Relaxed structures: BaCu2Al

Films of BaCu2Al with (10-10) faces were cut to different thicknesses. Each has the bulk's composition, and bare surfaces. Indices refer to the conventional cell of the ordered crystal (P63/mmc). The in-plane lattice was held at the bulk's, and all atoms relaxed.

BaCu2Al (P63/mmc), relaxed in PBEsol:
{"group": "P6_3/mmc", "cell": {"a": 4.279, "c": 11.215}, "sites": [["Al", "2a", 0, 0, 0], ["Ba", "2c", "1/3", "2/3", 0.25], ["Cu", "4f", "1/3", "2/3", 0.5276]]}

BaCu2Al (P63/mmc), relaxed in r2SCAN+SOC:
{"group": "P6_3/mmc", "cell": {"a": 4.306, "c": 11.433}, "sites": [["Al", "2a", 0, 0, 0], ["Ba", "2c", "1/3", "2/3", 0.25], ["Cu", "4f", "1/3", "2/3", 0.5266]]}

The (10-10) surface of BaCu2Al (P63/mmc), 3.7 Å film, relaxed in r2SCAN:
8
Lattice="4.3069 0 0 0 11.4328 0 0 0 15.4703" pbc="T T F"
Cu 0 5.949 6.573
Cu 0 11.2 6.573
Ba 0 2.858 7.102
Al 2.153 0 7.735
Al 2.153 5.716 7.735
Ba 0 8.575 8.368
Cu 0 0.233 8.897
Cu 0 5.484 8.897

The (10-10) surface of BaCu2Al (P63/mmc), 3.7 Å film, relaxed in PBEsol:
8
Lattice="4.2793 0 0 0 11.2138 0 0 0 15.4703" pbc="T T F"
Cu 0 5.846 6.566
Cu 0 10.974 6.566
Ba 0 2.803 7.105
Al 2.14 0 7.735
Al 2.14 5.607 7.735
Ba 0 8.41 8.366
Cu 0 0.239 8.904
Cu 0 5.367 8.904

The (10-10) surface of BaCu2Al (P63/mmc), 3.7 Å film, relaxed in r2SCAN+SOC:
8
Lattice="4.3059 0 0 0 11.4335 0 0 0 15.4703" pbc="T T F"
Cu 0 5.955 6.574
Cu 0 11.195 6.574
Ba 0 2.858 7.089
Al 2.153 0 7.735
Al 2.153 5.717 7.735
Ba 0 8.575 8.381
Cu 0 0.238 8.896
Cu 0 5.478 8.896

The (10-10) surface of BaCu2Al (P63/mmc), 7.4 Å film, relaxed in r2SCAN:
16
Lattice="4.3069 0 0 0 11.4328 0 0 0 19.1757" pbc="T T F"
Ba 0 2.858 6.392
Cu 0 5.899 6.705
Cu 0 11.25 6.705
Al 2.153 0.304 7.73
Al 2.153 5.412 7.73
Ba 0 8.575 8.645
Cu 0 0.362 9.068
Cu 0 5.354 9.068
Cu 2.153 6.079 10.107
Cu 2.153 11.071 10.107
Ba 2.153 2.858 10.531
Al 0 6.021 11.445
Al 0 11.129 11.445
Cu 2.153 0.183 12.47
Cu 2.153 5.533 12.47
Ba 2.153 8.575 12.783

The (10-10) surface of BaCu2Al (P63/mmc), 7.4 Å film, relaxed in PBEsol:
16
Lattice="4.2793 0 0 0 11.2138 0 0 0 19.1757" pbc="T T F"
Ba 0 2.803 6.51
Cu 0 5.821 6.703
Cu 0 11 6.703
Al 2.14 0.284 7.734
Al 2.14 5.322 7.734
Ba 0 8.41 8.659
Cu 0 0.379 9.067
Cu 0 5.228 9.067
Cu 2.14 5.986 10.108
Cu 2.14 10.835 10.108
Ba 2.14 2.803 10.516
Al 0 5.891 11.441
Al 0 10.929 11.441
Cu 2.14 0.214 12.473
Cu 2.14 5.393 12.473
Ba 2.14 8.41 12.666

The (10-10) surface of BaCu2Al (P63/mmc), 7.4 Å film, relaxed in r2SCAN+SOC:
16
Lattice="4.3059 0 0 0 11.4335 0 0 0 19.1757" pbc="T T F"
Ba 0 2.858 6.399
Cu 0 5.9 6.704
Cu 0 11.25 6.704
Al 2.153 0.3 7.73
Al 2.153 5.417 7.73
Ba 0 8.575 8.644
Cu 0 0.363 9.067
Cu 0 5.354 9.067
Cu 2.153 6.079 10.108
Cu 2.153 11.071 10.108
Ba 2.153 2.858 10.532
Al 0 6.017 11.446
Al 0 11.133 11.446
Cu 2.153 0.184 12.471
Cu 2.153 5.533 12.471
Ba 2.153 8.575 12.777

The (10-10) surface of BaCu2Al (P63/mmc), 11.1 Å film, relaxed in r2SCAN:
24
Lattice="4.3069 0 0 0 11.4328 0 0 0 22.8811" pbc="T T F"
Ba 0 2.858 6.467
Cu 0 5.942 6.716
Cu 0 11.207 6.716
Al 2.153 0.209 7.772
Al 2.153 5.507 7.772
Ba 0 8.575 8.567
Cu 0 0.369 9.038
Cu 0 5.348 9.038
Cu 2.153 6.03 10.204
Cu 2.153 11.119 10.204
Ba 2.153 2.858 10.37
Al 0 0 11.441
Al 0 5.716 11.441
Ba 2.153 8.575 12.511
Cu 2.153 0.313 12.678
Cu 2.153 5.403 12.678
Cu 0 6.085 13.843
Cu 0 11.064 13.843
Ba 0 2.858 14.314
Al 2.153 5.926 15.109
Al 2.153 11.223 15.109
Cu 0 0.226 16.165
Cu 0 5.49 16.165
Ba 0 8.575 16.414

The (10-10) surface of BaCu2Al (P63/mmc), 11.1 Å film, relaxed in PBEsol:
24
Lattice="4.2793 0 0 0 11.2138 0 0 0 22.8811" pbc="T T F"
Ba 0 2.803 6.55
Cu 0 5.861 6.724
Cu 0 10.96 6.724
Al 2.14 0.206 7.782
Al 2.14 5.401 7.782
Ba 0 8.41 8.637
Cu 0 0.382 9.045
Cu 0 5.224 9.045
Cu 2.14 5.933 10.205
Cu 2.14 10.888 10.205
Ba 2.14 2.803 10.387
Al 0 0 11.441
Al 0 5.607 11.441
Ba 2.14 8.41 12.494
Cu 2.14 0.326 12.676
Cu 2.14 5.281 12.676
Cu 0 5.989 13.836
Cu 0 10.831 13.836
Ba 0 2.803 14.245
Al 2.14 5.813 15.099
Al 2.14 11.008 15.099
Cu 0 0.254 16.157
Cu 0 5.353 16.157
Ba 0 8.41 16.331

The (10-10) surface of BaCu2Al (P63/mmc), 11.1 Å film, relaxed in r2SCAN+SOC:
24
Lattice="4.3059 0 0 0 11.4335 0 0 0 22.8811" pbc="T T F"
Ba 0 2.858 6.462
Cu 0 5.941 6.714
Cu 0 11.209 6.714
Al 2.153 0.212 7.769
Al 2.153 5.505 7.769
Ba 0 8.575 8.564
Cu 0 0.368 9.037
Cu 0 5.349 9.037
Cu 2.153 6.029 10.202
Cu 2.153 11.121 10.202
Ba 2.153 2.858 10.37
Al 0 0 11.441
Al 0 5.717 11.441
Ba 2.153 8.575 12.511
Cu 2.153 0.312 12.679
Cu 2.153 5.404 12.679
Cu 0 6.085 13.844
Cu 0 11.066 13.844
Ba 0 2.858 14.317
Al 2.153 5.928 15.112
Al 2.153 11.222 15.112
Cu 0 0.224 16.167
Cu 0 5.492 16.167
Ba 0 8.575 16.419
